Relaxed structures: SnSi3O8

A uniaxial stress strained SnSi3O8 along [100]. Positive strain is tensile. Indices refer to the conventional cell of the ordered crystal (Immm). On the tetragonal axes of the simpler crystal in which Sn and Si aren't told apart, [100] is of the type <001>. The atoms and the rest of the lattice relaxed, so that the only stress is the imposed one.

SnSi3O8 (Immm), unstable to distortion according to a learned potential, relaxed in LAK (VASP):
{"group": "Immm", "cell": {"a": 5.66, "b": 6.054, "c": 6.284}, "sites": [["O", "4i", 0, 0, 0.1798], ["O", "4j", 0, 0.5, 0.316], ["O", "8n", 0.2218, 0.2975, 0], ["Si", "2d", 0, 0.5, 0], ["Si", "4e", 0.2438, 0, 0], ["Sn", "2c", 0, 0, 0.5]]}

SnSi3O8 (Immm), -0.75% uniaxial strain along [100], relaxed in r2SCAN (VASP):
{"group": "Immm", "cell": {"a": 5.603, "b": 6.057, "c": 6.26}, "sites": [["O", "4i", 0, 0, 0.1802], ["O", "4j", 0, 0.5, 0.3152], ["O", "8n", 0.2222, 0.2968, 0], ["Si", "2d", 0, 0.5, 0], ["Si", "4e", 0.2449, 0, 0], ["Sn", "2c", 0, 0, 0.5]]}

SnSi3O8 (Immm), -0.75% uniaxial strain along [100], relaxed in PBEsol (VASP):
{"group": "Immm", "cell": {"a": 5.619, "b": 6.076, "c": 6.268}, "sites": [["O", "4i", 0, 0, 0.18], ["O", "4j", 0, 0.5, 0.3149], ["O", "8n", 0.2223, 0.2968, 0], ["Si", "2d", 0, 0.5, 0], ["Si", "4e", 0.2454, 0, 0], ["Sn", "2c", 0, 0, 0.5]]}

SnSi3O8 (Immm), -1.5% uniaxial strain along [100], relaxed in r2SCAN (VASP):
{"group": "Immm", "cell": {"a": 5.561, "b": 6.075, "c": 6.272}, "sites": [["O", "4i", 0, 0, 0.1801], ["O", "4j", 0, 0.5, 0.3155], ["O", "8n", 0.2221, 0.2969, 0], ["Si", "2d", 0, 0.5, 0], ["Si", "4e", 0.2451, 0, 0], ["Sn", "2c", 0, 0, 0.5]]}

SnSi3O8 (Immm), -1.5% uniaxial strain along [100], relaxed in PBEsol (VASP):
{"group": "Immm", "cell": {"a": 5.576, "b": 6.095, "c": 6.281}, "sites": [["O", "4i", 0, 0, 0.1799], ["O", "4j", 0, 0.5, 0.3153], ["O", "8n", 0.2222, 0.2968, 0], ["Si", "2d", 0, 0.5, 0], ["Si", "4e", 0.2456, 0, 0], ["Sn", "2c", 0, 0, 0.5]]}

SnSi3O8 (Immm), -2.25% uniaxial strain along [100], relaxed in r2SCAN (VASP):
{"group": "Immm", "cell": {"a": 5.518, "b": 6.094, "c": 6.283}, "sites": [["O", "4i", 0, 0, 0.18], ["O", "4j", 0, 0.5, 0.3159], ["O", "8n", 0.222, 0.2969, 0], ["Si", "2d", 0, 0.5, 0], ["Si", "4e", 0.2453, 0, 0], ["Sn", "2c", 0, 0, 0.5]]}

SnSi3O8 (Immm), -2.25% uniaxial strain along [100], relaxed in PBEsol (VASP):
{"group": "Immm", "cell": {"a": 5.534, "b": 6.113, "c": 6.294}, "sites": [["O", "4i", 0, 0, 0.1799], ["O", "4j", 0, 0.5, 0.3156], ["O", "8n", 0.2221, 0.2968, 0], ["Si", "2d", 0, 0.5, 0], ["Si", "4e", 0.2458, 0, 0], ["Sn", "2c", 0, 0, 0.5]]}

SnSi3O8 (Immm), -2.25% uniaxial strain along [100], relaxed in LAK (VASP):
{"group": "Immm", "cell": {"a": 5.532, "b": 6.111, "c": 6.319}, "sites": [["O", "4i", 0, 0, 0.1794], ["O", "4j", 0, 0.5, 0.3174], ["O", "8n", 0.2214, 0.2977, 0], ["Si", "2d", 0, 0.5, 0], ["Si", "4e", 0.2447, 0, 0], ["Sn", "2c", 0, 0, 0.5]]}

SnSi3O8 (Immm), -2.25% uniaxial strain along [100], other dimensions held, relaxed in r2SCAN (VASP):
{"group": "Immm", "cell": {"a": 5.518, "b": 6.039, "c": 6.248}, "sites": [["O", "4i", 0, 0, 0.1805], ["O", "4j", 0, 0.5, 0.315], ["O", "8n", 0.222, 0.2962, 0], ["Si", "2d", 0, 0.5, 0], ["Si", "4e", 0.2453, 0, 0], ["Sn", "2c", 0, 0, 0.5]]}

SnSi3O8 (Immm), -2.25% uniaxial strain along [100], other dimensions held, relaxed in PBEsol (VASP):
{"group": "Immm", "cell": {"a": 5.534, "b": 6.058, "c": 6.256}, "sites": [["O", "4i", 0, 0, 0.1804], ["O", "4j", 0, 0.5, 0.3146], ["O", "8n", 0.2221, 0.2962, 0], ["Si", "2d", 0, 0.5, 0], ["Si", "4e", 0.2458, 0, 0], ["Sn", "2c", 0, 0, 0.5]]}
